Relaxed structures: HfSnS4

The amount of P in HfSnS4 was varied, by putting it in place of one S atom (site 3 of 4) in cells of 54, 24 and 6 atoms. In each cell the atoms and the lattice relaxed.

P substituting for S (site 3 of 4) in HfSnS4 (P3m1), 2.78% P, spin-polarized, relaxed in PBE+D3(BJ) (VASP):
{"group": "R3m", "cell": {"a": 10.935, "c": 34.62}, "sites": [["Hf", "9b", 0.1107, 0.5553, 0.5419], ["Hf", "9b", 0.1109, 0.2219, 0.2089], ["Hf", "9b", 0.111, 0.2219, 0.543], ["P", "3a", 0, 0, 0.9977], ["S", "3a", 0, 0, 0.1674], ["S", "3a", 0, 0, 0.3322], ["S", "3a", 0, 0, 0.5017], ["S", "3a", 0, 0, 0.6652], ["S", "3a", 0, 0, 0.834], ["S", "9b", 0.1094, 0.5547, 0.4168], ["S", "9b", 0.1103, 0.5551, 0.7504], ["S", "9b", 0.111, 0.5555, 0.0844], ["S", "9b", 0.2197, 0.1099, 0.9174], ["S", "9b", 0.2218, 0.4436, 0.2506], ["S", "9b", 0.2222, 0.4444, 0.9167], ["S", "18c", 0.0006, 0.3346, 0.1678], ["S", "18c", 0.0016, 0.3377, 0.998], ["Sn", "9b", 0.2215, 0.4429, 0.7063], ["Sn", "9b", 0.2217, 0.4435, 0.3744], ["Sn", "9b", 0.2221, 0.4442, 0.0416]]}

P substituting for S (site 3 of 4) in HfSnS4 (P3m1), 6.25% P, spin-polarized, relaxed in PBE+D3(BJ) (VASP):
{"group": "P3m1", "cell": {"a": 7.252, "c": 11.683}, "sites": [["Hf", "1c", "2/3", "1/3", 0.3724], ["Hf", "3d", 0.1667, 0.3335, 0.3738], ["P", "1a", 0, 0, 0.0142], ["S", "1a", 0, 0, 0.4971], ["S", "1b", "1/3", "2/3", 0.2507], ["S", "1c", "2/3", "1/3", 0.7518], ["S", "3d", 0.002, 0.501, 0.0046], ["S", "3d", 0.1687, 0.3375, 0.7452], ["S", "3d", 0.3321, 0.1661, 0.2498], ["S", "3d", 0.5006, 0.0011, 0.4966], ["Sn", "1b", "1/3", "2/3", 0.8758], ["Sn", "3d", 0.3282, 0.1641, 0.876]]}

P substituting for S (site 3 of 4) in HfSnS4 (P3m1), 25% P, spin-polarized, relaxed in PBE+D3(BJ) (VASP):
6
Lattice="1.7839 -3.0897 0 -3.5677 0 0 0 0 -11.9001" pbc="T T T"
Sn 0 -2.06 -10.369
S -1.784 -1.03 -8.82
S 0 0 -5.915
Hf -1.784 -1.03 -4.45
S 0 -2.06 -2.976
P 0 0 -0.196
